Relaxed structures: Hf2Ti4C3N3

One point defect at a time was put into Hf2Ti4C3N3: C vacancy (site 3 of 3); Ti-on-Hf antisite (next to 4 C and 2 N); H interstitial. The perfect cell has 24 atoms. Its lattice was held, and the atoms relaxed.

A neutral C vacancy (site 3 of 3) in Hf2Ti4C3N3 (P1), 24-atom cell, relaxed in r2SCAN:
23
Lattice="-1.7943 -3.1153 5.0863 0.0007 -6.2294 0.001 8.0261 1.5564 -0.0179" pbc="T T T"
Hf 5.385 -3.112 0.006
Hf 5.352 -0.004 0.001
N 3.487 -6.222 1.244
N 3.495 -3.125 1.239
C 6.344 -4.661 1.305
C 0.89 -1.557 1.258
C 6.344 -1.567 1.298
Hf 4.425 -4.678 2.518
Ti -0.833 -1.555 2.53
Hf 4.458 -1.551 2.527
Ti 1.752 -6.287 2.576
Ti -0.92 -4.675 2.617
Ti 1.736 -3.057 2.571
C 2.566 -7.784 3.771
N -0.004 -6.24 3.836
N 5.406 -6.223 3.811
C 2.571 -4.678 3.759
N -0.003 -3.105 3.836
N 5.431 -3.12 3.816
Ti 0.888 -7.785 5.004
Ti -1.774 -6.162 5.053
Ti 0.821 -4.677 5.063
Ti -1.758 -3.189 5.056

A neutral C vacancy (site 3 of 3) in Hf2Ti4C3N3 (P1), 24-atom cell, relaxed in PBEsol:
23
Lattice="-1.7814 -3.0929 5.0489 0.0007 -6.1847 0.0009 7.9725 1.5453 -0.0162" pbc="T T T"
Hf 5.349 -3.09 0.007
Hf 5.317 -0.004 0.003
N 3.453 -6.177 1.231
N 3.459 -3.102 1.227
C 0.884 -1.546 1.25
C 6.311 -4.627 1.298
C 6.311 -1.557 1.291
Hf 4.397 -4.644 2.5
Ti 1.726 -3.036 2.548
Ti -0.827 -1.545 2.525
Hf 4.428 -1.54 2.509
Ti 1.741 -6.241 2.553
Ti -0.913 -4.642 2.604
C 2.545 -7.728 3.742
C 2.548 -4.644 3.731
N -0.003 -6.194 3.805
N 5.384 -6.179 3.792
N -0.001 -3.083 3.806
N 5.4 -3.097 3.793
Ti 0.886 -7.729 4.971
Ti -1.764 -6.119 5.009
Ti 0.817 -4.643 5.029
Ti -1.75 -3.164 5.011

A neutral Ti-on-Hf antisite (next to 4 C and 2 N) in Hf2Ti4C3N3 (P1), 24-atom cell, relaxed in r2SCAN:
24
Lattice="-1.7943 -3.1153 5.0863 0.0007 -6.2294 0.001 8.0261 1.5564 -0.0179" pbc="T T T"
Ti 0.055 -6.215 0.038
Ti 0.047 -3.13 0.037
N 3.516 -6.23 1.249
N 3.538 -3.115 1.226
C 0.886 -4.67 1.26
C 6.308 -4.643 1.27
C 0.881 -1.561 1.261
C 6.307 -1.588 1.27
Ti 1.734 -6.23 2.547
Ti -0.852 -4.673 2.523
Hf 4.452 -4.673 2.527
Ti 1.724 -3.115 2.541
Ti -0.839 -1.559 2.532
Hf 4.452 -1.557 2.527
C 2.609 -7.756 3.808
N -0.003 -6.234 3.826
N 5.364 -6.23 3.82
C 2.607 -4.705 3.807
N -0.001 -3.111 3.823
N 5.387 -3.116 3.797
Ti 0.838 -7.771 5.063
Ti 3.546 -6.23 5.068
Ti 0.831 -4.691 5.063
Hf 3.556 -3.116 5.073

A neutral Ti-on-Hf antisite (next to 4 C and 2 N) in Hf2Ti4C3N3 (P1), 24-atom cell, relaxed in PBEsol:
24
Lattice="-1.7814 -3.0929 5.0489 0.0007 -6.1847 0.0009 7.9725 1.5453 -0.0162" pbc="T T T"
Ti 0.052 -6.172 0.026
Ti 0.046 -3.106 0.026
Hf 5.316 0 -0.011
N 3.507 -3.092 1.212
N 3.48 -0.001 1.234
C 0.881 -4.636 1.253
C 6.271 -4.607 1.261
C 6.27 -1.579 1.261
C 0.876 -1.549 1.254
Ti 1.722 -6.186 2.523
Ti -0.845 -4.639 2.517
Hf 4.422 -4.639 2.508
Ti 1.715 -3.093 2.52
Ti -0.837 -1.547 2.523
Hf 4.422 -1.546 2.508
C 2.586 -7.699 3.78
N -0.003 -6.189 3.795
N 5.336 -6.186 3.801
C 2.585 -4.673 3.779
N 0 -3.088 3.792
N 5.364 -3.093 3.778
Ti 0.835 -7.717 5.03
Ti 3.526 -6.185 5.034
Ti 0.83 -4.655 5.03

A neutral H interstitial in Hf2Ti4C3N3 (P1), 24-atom cell, relaxed in r2SCAN:
25
Lattice="-1.7943 -3.1153 5.0863 0.0007 -6.2294 0.001 8.0261 1.5564 -0.0179" pbc="T T T"
Ti 0.04 -6.231 0.027
C 0.847 -4.679 1.241
N 3.477 -3.112 1.235
C 0.847 -1.551 1.24
N 3.475 -0.004 1.232
C 6.278 -4.673 1.286
C 6.246 -1.558 1.273
H 7.318 -1.558 1.636
Ti 1.692 -6.231 2.506
Hf 4.392 -4.671 2.506
Ti 1.672 -3.114 2.518
Hf 4.392 -1.56 2.522
Ti -0.882 -7.7 2.576
Ti -0.877 -4.758 2.577
N -0.042 -6.229 3.811
N 5.349 -6.224 3.782
C 2.55 -4.671 3.768
N -0.044 -3.116 3.825
N 5.349 -3.122 3.782
C 2.547 -1.56 3.763
Ti 0.78 -7.787 5.045
Ti -1.727 -6.229 5.045
Hf 3.512 -6.242 5.049
Ti 0.783 -4.674 5.049
Hf 3.507 -3.105 5.049

A neutral H interstitial in Hf2Ti4C3N3 (P1), 24-atom cell, relaxed in PBEsol:
25
Lattice="-1.7814 -3.0929 5.0489 0.0007 -6.1847 0.0009 7.9725 1.5453 -0.0162" pbc="T T T"
Ti 0.031 -0.001 0.014
C 0.839 -4.644 1.234
N 3.437 -3.09 1.22
C 0.839 -1.541 1.233
N 3.436 -0.004 1.217
C 6.241 -4.639 1.278
C 6.22 -1.547 1.27
H 7.322 -1.547 1.633
Ti 1.677 -6.187 2.487
Hf 4.362 -4.638 2.487
Ti 1.663 -3.092 2.496
Hf 4.364 -1.548 2.502
Ti -0.881 -7.652 2.565
Ti -0.878 -4.717 2.565
C 2.522 -4.638 3.738
C 2.52 -1.548 3.733
N -0.04 -6.185 3.782
N 5.323 -6.181 3.762
N -0.045 -3.094 3.793
N 5.322 -3.099 3.762
Ti 0.779 -7.731 5.013
Ti -1.725 -6.184 4.993
Hf 3.489 -6.195 5.015
Ti 0.781 -4.64 5.017
Hf 3.485 -3.084 5.015
